Relaxed structures: SiC

In SiC, every Si atom was replaced by Sn, Hf or Ta. Each began in the structure of SiC, and the atoms and the lattice relaxed within its symmetry.

HfC (F-43m), relaxed in PBEsol (GPAW):
{"group": "F-43m", "cell": {"a": 5.01}, "sites": [["C", "4a", 0, 0, 0], ["Hf", "4c", 0.25, 0.25, 0.25]]}
